Relaxed structures: Bi

In pure Bi, every Bi atom was replaced by In, Sn or Sb. Each began in the structure of Bi, and the atoms and the lattice relaxed within its symmetry.

In (Immm), relaxed in PBEsol (VASP):
{"group": "Immm", "cell": {"a": 3.138, "b": 3.248, "c": 5.036}, "sites": [["In", "2b", 0, 0.5, 0.5]]}

In (Immm), relaxed in r2SCAN (VASP):
{"group": "Immm", "cell": {"a": 3.158, "b": 3.281, "c": 5.108}, "sites": [["In", "2b", 0, 0.5, 0.5]]}

Sb (P4/mmm), unstable to distortion according to a learned potential, relaxed in PBEsol (VASP):
{"group": "P4/mmm", "cell": {"a": 3.071, "c": 3.047}, "sites": [["Sb", "1b", 0, 0, 0.5]]}

Sb (P4/mmm), unstable to distortion according to a learned potential, relaxed in LDA (GPAW):
{"group": "P4/mmm", "cell": {"a": 3.042, "c": 3.016}, "sites": [["Sb", "1b", 0, 0, 0.5]]}

Sb (P4/mmm), unstable to distortion according to a learned potential, relaxed in MS1 (VASP):
{"group": "P4/mmm", "cell": {"a": 3.079, "c": 3.055}, "sites": [["Sb", "1b", 0, 0, 0.5]]}
